Relaxed structures: RuSe2

In RuSe2, every Ru atom was replaced by Co, Rh or Os. Each began in the structure of RuSe2, and the atoms and the lattice relaxed within its symmetry.

RuSe2 (Pa-3), relaxed in SCAN (VASP):
{"group": "Pa-3", "cell": {"a": 5.95}, "sites": [["Ru", "4a", 0, 0, 0], ["Se", "8c", 0.1192, 0.6191, 0.8809]]}

RuSe2 (Pa-3), relaxed in vdW-DF-cx (SIESTA):
{"group": "Pa-3", "cell": {"a": 6.014}, "sites": [["Ru", "4a", 0, 0, 0], ["Se", "8c", 0.1227, 0.6227, 0.8773]]}

OsSe2 (Pa-3), relaxed in SCAN (VASP):
{"group": "Pa-3", "cell": {"a": 5.936}, "sites": [["Os", "4a", 0, 0, 0], ["Se", "8c", 0.121, 0.621, 0.879]]}

OsSe2 (Pa-3), relaxed in vdW-DF-cx (SIESTA):
{"group": "Pa-3", "cell": {"a": 6.031}, "sites": [["Os", "4a", 0, 0, 0], ["Se", "8c", 0.1243, 0.6243, 0.8757]]}

CoSe2 (Pa-3), held on the lattice of RuSe2, spin-polarized, relaxed in PBEsol (VASP):
{"group": "Pa-3", "cell": {"a": 5.919}, "sites": [["Co", "4a", 0, 0, 0], ["Se", "8c", 0.1248, 0.6248, 0.8752]]}

CoSe2 (Pa-3), held on the lattice of RuSe2, spin-polarized, relaxed in PBE (GPAW):
{"group": "Pa-3", "cell": {"a": 5.997}, "sites": [["Co", "4a", 0, 0, 0], ["Se", "8c", 0.1219, 0.6219, 0.8781]]}
